La4Tl3 (R-3)

This crystal was modelled from La4In3 (R-3) by replacing In by Tl.

Structure relaxed by PBEsol in our DFT code. Relaxed separately: the hybrid HSE06 (our DFT code), the machine-learned potential PET-MAD-S 1.6 and r2SCAN (our DFT code).

Computing times, on virtual CPUs of a shared AMD EPYC server
Method | k-points | One run
PBEsol (our DFT code) | 5×5×5 | 80 s on 1 CPU
r2SCAN (our DFT code) | 5×5×5 | 70 s on 1 CPU
HSE06 (our DFT code) | 5×5×5 | 58 s on 12 CPUs
HISS (our DFT code) | 5×5×5 | 68 s on 12 CPUs
PET-MAD-S 1.6 | n/a | under 1 s on 1 CPU
One run is the wall time to compute the 14-atom cell from scratch, at fixed geometry with those k-points, plus any analysis of its bands, orbitals and charges, which differs between methods.

HSE06 tends to make a metal's bands too wide and its moments too large, so a GGA is often nearer to measurement. The density of states is a broadened average over interpolated bands, and can be 20% or more from the value at the Fermi level itself.

Trigonal, R-3 (No. 148, hexagonal axes), with a = 14.664 Å, c = 6.785 Å
Tl 18f (0.2314, 0.0583, 0.274)
La 3a (0, 0, 0), 3b (0, 0, 1/2), 18f (0.1941, 0.2586, 0.214)

At 0 K, PBEsol finds it unstable, with imaginary vibration at the zone centre (down to 59i cm⁻¹).

Formation energy (eV/atom): PBEsol gives −0.399, HSE06 gives −0.466, PET-MAD-S 1.6 gives −0.497, r2SCAN gives −0.474
Volume per atom (Å³): PBEsol gives 30.08, HSE06 gives 32.25, PET-MAD-S 1.6 gives 31.40, r2SCAN gives 31.89
Bulk modulus (GPa): PBEsol gives 49, PET-MAD-S 1.6 gives 46, r2SCAN gives 38
Density of states within 0.4 eV of E_F (states/eV per atom): PBEsol gives 1.06, HSE06 gives 0.87, r2SCAN gives 1.02
Shear modulus (GPa): PBEsol gives 16, PET-MAD-S 1.6 gives 15, r2SCAN gives 9
Debye temperature from elasticity (K): PBEsol gives 143, PET-MAD-S 1.6 gives 136, r2SCAN gives 108

It has no band gap in PBEsol, and the states at the Fermi level are mainly La d and Tl p. It has none in HSE06 or HISS either. PBEsol in the program GPAW has no result, as it didn't converge within the allowed steps.